Hexagonal LiLa2C3O9F from first principles

This crystal was derived from NaLa2C3O9F (P-6m2) by replacing Na by Li.

The geometry is from r2SCAN (our DFT code, 500 eV cutoff) under symmetry constraints. Single-point runs followed with the hybrid HSE06 (our DFT code). Values from PBEsol (our DFT code) follow a separate relaxation.

Computing times, on virtual CPUs of a shared AMD EPYC server
Method | k-points | One run
r2SCAN (our DFT code) | 5×5×3 | 23 s on 1 CPU
PBEsol (our DFT code) | 5×5×3 | 14 s on 1 CPU
HSE06 (our DFT code) | 3×3×2 | 46 s on 1 CPU
HISS (our DFT code) | 3×3×2 | 56 s on 1 CPU
HSE06+BSE (VASP) | 5×5×3 | not given
One run is the wall time to compute the 16-atom cell from scratch, at fixed geometry with those k-points, plus any analysis of its bands, orbitals and charges, which differs between methods. The time of a method with +BSE in its name includes its semilocal bands and screening, but not the run whose gap it borrows.

The formation energy's elemental references include diamond-cubic C.

data_LiLa2C3O9F
_symmetry_space_group_name_H-M 'P-6m2'
_symmetry_Int_Tables_number 187
_cell_length_a 5.063
_cell_length_b 5.063
_cell_length_c 8.536
_cell_angle_alpha 90
_cell_angle_beta 90
_cell_angle_gamma 120
loop_
_atom_site_label
_atom_site_fract_x
_atom_site_fract_y
_atom_site_fract_z
C1 0.6667 0.3333 0.5
C2 0.3333 0.6667 0.1806
O1 0.3739 0.187 0.5
O2 0.0402 0.5201 0.1839
F1 0 0 0
Li1 0.6667 0.3333 0
La1 0 0 0.2713

Band gap (eV): r2SCAN gives 4.31, HSE06 gives 5.88, PBEsol gives 3.66
Formation energy (eV/atom): r2SCAN gives −2.568, PBEsol gives −2.440
Volume per atom (Å³): r2SCAN gives 11.84, PBEsol gives 11.65
Mean static permittivity: r2SCAN gives 21.4, PBEsol gives 22.0
Bulk modulus (GPa): PBEsol gives 98

In r2SCAN the gap is direct; the valence edge is mainly O p.

At 0 K, r2SCAN finds it unstable, with imaginary vibration at the zone centre (down to 38i cm⁻¹).